Relaxed structures: BaSrW2O8

In BaSrW2O8, every Ba atom was replaced by Ca, Cd or Pb. Each began in the structure of BaSrW2O8, and the atoms and the lattice relaxed within its symmetry.

BaSrW2O8 (I-4), relaxed in HSE06 (VASP):
{"group": "I-4", "cell": {"a": 5.565, "c": 12.358}, "sites": [["Ba", "2a", 0, 0, 0], ["O", "8g", 0.1225, 0.2351, 0.4187], ["O", "8g", 0.1394, 0.7296, 0.8286], ["Sr", "2c", 0, 0.5, 0.25], ["W", "2b", 0, 0, 0.5], ["W", "2d", 0, 0.5, 0.75]]}

BaSrW2O8 (I-4), relaxed in GAM (VASP):
{"group": "I-4", "cell": {"a": 5.605, "c": 12.595}, "sites": [["Ba", "2a", 0, 0, 0], ["O", "8g", 0.1171, 0.2363, 0.4201], ["O", "8g", 0.1344, 0.7312, 0.8271], ["Sr", "2c", 0, 0.5, 0.25], ["W", "2b", 0, 0, 0.5], ["W", "2d", 0, 0.5, 0.75]]}

BaSrW2O8 (I-4), relaxed in TPSS (VASP):
{"group": "I-4", "cell": {"a": 5.587, "c": 12.367}, "sites": [["Ba", "2a", 0, 0, 0], ["O", "8g", 0.1254, 0.2362, 0.4176], ["O", "8g", 0.1426, 0.7304, 0.8297], ["Sr", "2c", 0, 0.5, 0.25], ["W", "2b", 0, 0, 0.5], ["W", "2d", 0, 0.5, 0.75]]}

SrCaW2O8 (I-4), relaxed in HSE06 (VASP):
{"group": "I-4", "cell": {"a": 5.37, "c": 11.709}, "sites": [["Ca", "2a", 0, 0, 0], ["O", "8g", 0.138, 0.7395, 0.835], ["O", "8g", 0.1508, 0.2357, 0.4177], ["Sr", "2c", 0, 0.5, 0.25], ["W", "2b", 0, 0, 0.5], ["W", "2d", 0, 0.5, 0.75]]}

SrCaW2O8 (I-4), relaxed in r2SCAN (VASP):
{"group": "I-4", "cell": {"a": 5.357, "c": 11.648}, "sites": [["Ca", "2a", 0, 0, 0], ["O", "8g", 0.1414, 0.7401, 0.8361], ["O", "8g", 0.1549, 0.2362, 0.4169], ["Sr", "2c", 0, 0.5, 0.25], ["W", "2b", 0, 0, 0.5], ["W", "2d", 0, 0.5, 0.75]]}

SrCaW2O8 (I-4), relaxed in GAM (VASP):
{"group": "I-4", "cell": {"a": 5.416, "c": 11.944}, "sites": [["Ca", "2a", 0, 0, 0], ["O", "8g", 0.1314, 0.7412, 0.8334], ["O", "8g", 0.1443, 0.2378, 0.4195], ["Sr", "2c", 0, 0.5, 0.25], ["W", "2b", 0, 0, 0.5], ["W", "2d", 0, 0.5, 0.75]]}

SrCaW2O8 (I-4), relaxed in TPSS (VASP):
{"group": "I-4", "cell": {"a": 5.385, "c": 11.686}, "sites": [["Ca", "2a", 0, 0, 0], ["O", "8g", 0.1414, 0.7406, 0.8365], ["O", "8g", 0.1552, 0.2364, 0.4165], ["Sr", "2c", 0, 0.5, 0.25], ["W", "2b", 0, 0, 0.5], ["W", "2d", 0, 0.5, 0.75]]}

SrCdW2O8 (I-4), relaxed in PBEsol (VASP):
{"group": "I-4", "cell": {"a": 5.314, "c": 11.384}, "sites": [["Cd", "2a", 0, 0, 0], ["O", "8g", 0.145, 0.7411, 0.8387], ["O", "8g", 0.1621, 0.2343, 0.4146], ["Sr", "2c", 0, 0.5, 0.25], ["W", "2b", 0, 0, 0.5], ["W", "2d", 0, 0.5, 0.75]]}

SrCdW2O8 (I-4), relaxed in r2SCAN (VASP):
{"group": "I-4", "cell": {"a": 5.332, "c": 11.501}, "sites": [["Cd", "2a", 0, 0, 0], ["O", "8g", 0.1424, 0.7411, 0.8376], ["O", "8g", 0.1596, 0.235, 0.4159], ["Sr", "2c", 0, 0.5, 0.25], ["W", "2b", 0, 0, 0.5], ["W", "2d", 0, 0.5, 0.75]]}

SrCdW2O8 (I-4), relaxed in GAM (VASP):
{"group": "I-4", "cell": {"a": 5.406, "c": 11.854}, "sites": [["Cd", "2a", 0, 0, 0], ["O", "8g", 0.134, 0.7408, 0.8339], ["O", "8g", 0.1475, 0.2361, 0.4185], ["Sr", "2c", 0, 0.5, 0.25], ["W", "2b", 0, 0, 0.5], ["W", "2d", 0, 0.5, 0.75]]}

SrCdW2O8 (I-4), relaxed in TPSS (VASP):
{"group": "I-4", "cell": {"a": 5.365, "c": 11.528}, "sites": [["Cd", "2a", 0, 0, 0], ["O", "8g", 0.1429, 0.7412, 0.838], ["O", "8g", 0.1597, 0.2345, 0.4151], ["Sr", "2c", 0, 0.5, 0.25], ["W", "2b", 0, 0, 0.5], ["W", "2d", 0, 0.5, 0.75]]}

SrPbW2O8 (I-4), relaxed in HSE06 (VASP):
{"group": "I-4", "cell": {"a": 5.482, "c": 12.057}, "sites": [["O", "8g", 0.1366, 0.2339, 0.4176], ["O", "8g", 0.1405, 0.7332, 0.8312], ["Pb", "2a", 0, 0, 0], ["Sr", "2c", 0, 0.5, 0.25], ["W", "2b", 0, 0, 0.5], ["W", "2d", 0, 0.5, 0.75]]}

SrPbW2O8 (I-4), relaxed in r2SCAN (VASP):
{"group": "I-4", "cell": {"a": 5.469, "c": 11.982}, "sites": [["O", "8g", 0.1405, 0.234, 0.4165], ["O", "8g", 0.1446, 0.7333, 0.8323], ["Pb", "2a", 0, 0, 0], ["Sr", "2c", 0, 0.5, 0.25], ["W", "2b", 0, 0, 0.5], ["W", "2d", 0, 0.5, 0.75]]}

SrPbW2O8 (I-4), relaxed in GAM (VASP):
{"group": "I-4", "cell": {"a": 5.537, "c": 12.33}, "sites": [["O", "8g", 0.1291, 0.2352, 0.4192], ["O", "8g", 0.1351, 0.7343, 0.8292], ["Pb", "2a", 0, 0, 0], ["Sr", "2c", 0, 0.5, 0.25], ["W", "2b", 0, 0, 0.5], ["W", "2d", 0, 0.5, 0.75]]}

SrPbW2O8 (I-4), relaxed in TPSS (VASP):
{"group": "I-4", "cell": {"a": 5.483, "c": 11.997}, "sites": [["O", "8g", 0.1428, 0.2348, 0.4164], ["O", "8g", 0.1445, 0.7346, 0.833], ["Pb", "2a", 0, 0, 0], ["Sr", "2c", 0, 0.5, 0.25], ["W", "2b", 0, 0, 0.5], ["W", "2d", 0, 0.5, 0.75]]}

SrPbW2O8 (I-4), held on the lattice of BaSrW2O8, relaxed in HSE06 (VASP):
{"group": "I-4", "cell": {"a": 5.565, "c": 12.358}, "sites": [["O", "8g", 0.1302, 0.2335, 0.4196], ["O", "8g", 0.1336, 0.7332, 0.8294], ["Pb", "2a", 0, 0, 0], ["Sr", "2c", 0, 0.5, 0.25], ["W", "2b", 0, 0, 0.5], ["W", "2d", 0, 0.5, 0.75]]}

SrPbW2O8 (I-4), held on the lattice of BaSrW2O8, relaxed in PBEsol (VASP):
{"group": "I-4", "cell": {"a": 5.522, "c": 12.18}, "sites": [["O", "8g", 0.136, 0.2348, 0.4177], ["O", "8g", 0.1397, 0.7342, 0.8312], ["Pb", "2a", 0, 0, 0], ["Sr", "2c", 0, 0.5, 0.25], ["W", "2b", 0, 0, 0.5], ["W", "2d", 0, 0.5, 0.75]]}

SrPbW2O8 (I-4), held on the lattice of BaSrW2O8, relaxed in r2SCAN (VASP):
{"group": "I-4", "cell": {"a": 5.556, "c": 12.295}, "sites": [["O", "8g", 0.1333, 0.2341, 0.4186], ["O", "8g", 0.1369, 0.7337, 0.8303], ["Pb", "2a", 0, 0, 0], ["Sr", "2c", 0, 0.5, 0.25], ["W", "2b", 0, 0, 0.5], ["W", "2d", 0, 0.5, 0.75]]}

SrPbW2O8 (I-4), held on the lattice of BaSrW2O8, relaxed in GAM (VASP):
{"group": "I-4", "cell": {"a": 5.605, "c": 12.592}, "sites": [["O", "8g", 0.1252, 0.2343, 0.4208], ["O", "8g", 0.1308, 0.7336, 0.8277], ["Pb", "2a", 0, 0, 0], ["Sr", "2c", 0, 0.5, 0.25], ["W", "2b", 0, 0, 0.5], ["W", "2d", 0, 0.5, 0.75]]}

SrPbW2O8 (I-4), held on the lattice of BaSrW2O8, relaxed in TPSS (VASP):
{"group": "I-4", "cell": {"a": 5.587, "c": 12.366}, "sites": [["O", "8g", 0.134, 0.2348, 0.4188], ["O", "8g", 0.1349, 0.7351, 0.8306], ["Pb", "2a", 0, 0, 0], ["Sr", "2c", 0, 0.5, 0.25], ["W", "2b", 0, 0, 0.5], ["W", "2d", 0, 0.5, 0.75]]}
